Relaxed structures: Mo6CaS8

A uniaxial stress strained Mo6CaS8 along [0001]. Positive strain is tensile. Indices refer to the conventional cell of the ordered crystal (R-3). The atoms and the rest of the lattice relaxed, so that the only stress is the imposed one.

Mo6CaS8 (R-3), -1.6% uniaxial strain along [0001], relaxed in PBEsol (GPAW):
{"group": "R-3", "cell": {"a": 9.108, "c": 11.109}, "sites": [["Ca", "3a", 0, 0, 0], ["Mo", "18f", 0.0172, 0.8398, 0.3983], ["S", "6c", 0, 0, 0.2358], ["S", "18f", 0.0067, 0.6292, 0.2498]]}

Mo6CaS8 (R-3), -0.8% uniaxial strain along [0001], relaxed in PBEsol (GPAW):
{"group": "R-3", "cell": {"a": 9.079, "c": 11.199}, "sites": [["Ca", "3a", 0, 0, 0], ["Mo", "18f", 0.017, 0.1778, 0.3987], ["S", "6c", 0, 0, 0.237], ["S", "18f", 0.006, 0.3765, 0.2493]]}

Mo6CaS8 (R-3), +0.8% uniaxial strain along [0001], relaxed in PBEsol (GPAW):
{"group": "R-3", "cell": {"a": 9.024, "c": 11.38}, "sites": [["Ca", "3a", 0, 0, 0], ["Mo", "18f", 0.0168, 0.1784, 0.3997], ["S", "6c", 0, 0, 0.2395], ["S", "18f", 0.0045, 0.3745, 0.2483]]}

Mo6CaS8 (R-3), +1.6% uniaxial strain along [0001], relaxed in PBEsol (GPAW):
{"group": "R-3", "cell": {"a": 8.997, "c": 11.47}, "sites": [["Ca", "3a", 0, 0, 0], ["Mo", "18f", 0.0167, 0.1787, 0.4002], ["S", "6c", 0, 0, 0.2409], ["S", "18f", 0.0037, 0.3736, 0.2479]]}

Mo6CaS8 (R-3), +1.6% uniaxial strain along [0001], other dimensions held, relaxed in PBEsol (GPAW):
{"group": "R-3", "cell": {"a": 9.051, "c": 11.47}, "sites": [["Ca", "3a", 0, 0, 0], ["Mo", "18f", 0.0165, 0.1778, 0.4004], ["S", "6c", 0, 0, 0.241], ["S", "18f", 0.0054, 0.3747, 0.2484]]}
